Relaxed structures: MoNi9Ga2

One point defect at a time was put into MoNi9Ga2: Ga vacancy; Ga-on-Mo antisite. The perfect cell has 48 atoms. Its lattice was held, and the atoms relaxed.

MoNi9Ga2 (P4/mmm), relaxed in r2SCAN:
{"group": "P4/mmm", "cell": {"a": 3.561, "c": 10.609}, "sites": [["Ga", "2g", 0, 0, 0.3388], ["Mo", "1a", 0, 0, 0], ["Ni", "1c", 0.5, 0.5, 0], ["Ni", "2e", 0, 0.5, 0.5], ["Ni", "2h", 0.5, 0.5, 0.3338], ["Ni", "4i", 0, 0.5, 0.1664]]}

MoNi9Ga2 (P4/mmm), relaxed in PBEsol:
{"group": "P4/mmm", "cell": {"a": 3.551, "c": 10.595}, "sites": [["Ga", "2g", 0, 0, 0.3386], ["Mo", "1a", 0, 0, 0], ["Ni", "1c", 0.5, 0.5, 0], ["Ni", "2e", 0, 0.5, 0.5], ["Ni", "2h", 0.5, 0.5, 0.3336], ["Ni", "4i", 0, 0.5, 0.166]]}

A neutral Ga vacancy in MoNi9Ga2 (P4/mmm), 48-atom cell, relaxed in r2SCAN:
{"group": "I4mm", "cell": {"a": 7.123, "c": 21.218}, "sites": [["Ga", "2a", 0, 0, 0.3295], ["Ga", "2a", 0, 0, 0.6691], ["Ga", "2a", 0, 0, 0.8306], ["Ga", "4b", 0, 0.5, 0.1691], ["Ga", "4b", 0, 0.5, 0.3292], ["Mo", "2a", 0, 0, 0.0016], ["Mo", "2a", 0, 0, 0.5001], ["Mo", "4b", 0, 0.5, 0.0014], ["Ni", "8c", 0.2475, 0.2475, 0.1672], ["Ni", "8c", 0.2495, 0.2495, 0.3328], ["Ni", "8c", 0.2498, 0.2498, 0.5004], ["Ni", "8d", 0, 0.2458, 0.2481], ["Ni", "8d", 0, 0.2469, 0.0847], ["Ni", "8d", 0, 0.2498, 0.5838], ["Ni", "8d", 0, 0.2503, 0.7494], ["Ni", "8d", 0, 0.2506, 0.4168], ["Ni", "8d", 0, 0.2508, 0.917]]}

A neutral Ga vacancy in MoNi9Ga2 (P4/mmm), 48-atom cell, relaxed in PBEsol:
{"group": "I4mm", "cell": {"a": 7.102, "c": 21.189}, "sites": [["Ga", "2a", 0, 0, 0.3297], ["Ga", "2a", 0, 0, 0.669], ["Ga", "2a", 0, 0, 0.8307], ["Ga", "4b", 0, 0.5, 0.169], ["Ga", "4b", 0, 0.5, 0.3293], ["Mo", "2a", 0, 0, 0.0015], ["Mo", "2a", 0, 0, 0.5001], ["Mo", "4b", 0, 0.5, 0.0013], ["Ni", "8c", 0.2474, 0.2474, 0.1671], ["Ni", "8c", 0.2495, 0.2495, 0.3329], ["Ni", "8c", 0.2498, 0.2498, 0.5004], ["Ni", "8d", 0, 0.2456, 0.248], ["Ni", "8d", 0, 0.2469, 0.0845], ["Ni", "8d", 0, 0.2499, 0.5836], ["Ni", "8d", 0, 0.2503, 0.7494], ["Ni", "8d", 0, 0.2506, 0.4171], ["Ni", "8d", 0, 0.2508, 0.9172]]}

A neutral Ga-on-Mo antisite in MoNi9Ga2 (P4/mmm), 48-atom cell, relaxed in r2SCAN:
{"group": "I4/mmm", "cell": {"a": 7.123, "c": 21.218}, "sites": [["Ga", "2a", 0, 0, 0], ["Ga", "4e", 0, 0, 0.1692], ["Ga", "4e", 0, 0, 0.3308], ["Ga", "8g", 0, 0.5, 0.1679], ["Mo", "2b", 0, 0, 0.5], ["Mo", "4c", 0, 0.5, 0], ["Ni", "8h", 0.2495, 0.2495, 0.5], ["Ni", "16m", 0.2496, 0.2496, 0.1669], ["Ni", "16n", 0, 0.25, 0.4168], ["Ni", "16n", 0, 0.2506, 0.0833], ["Ni", "16n", 0, 0.2509, 0.2501]]}

A neutral Ga-on-Mo antisite in MoNi9Ga2 (P4/mmm), 48-atom cell, relaxed in PBEsol:
{"group": "I4/mmm", "cell": {"a": 7.102, "c": 21.189}, "sites": [["Ga", "2a", 0, 0, 0], ["Ga", "4e", 0, 0, 0.169], ["Ga", "4e", 0, 0, 0.3308], ["Ga", "8g", 0, 0.5, 0.1679], ["Mo", "2b", 0, 0, 0.5], ["Mo", "4c", 0, 0.5, 0], ["Ni", "8h", 0.2493, 0.2493, 0.5], ["Ni", "16m", 0.2497, 0.2497, 0.1668], ["Ni", "16n", 0, 0.25, 0.417], ["Ni", "16n", 0, 0.2508, 0.2501], ["Ni", "16n", 0, 0.2508, 0.0831]]}
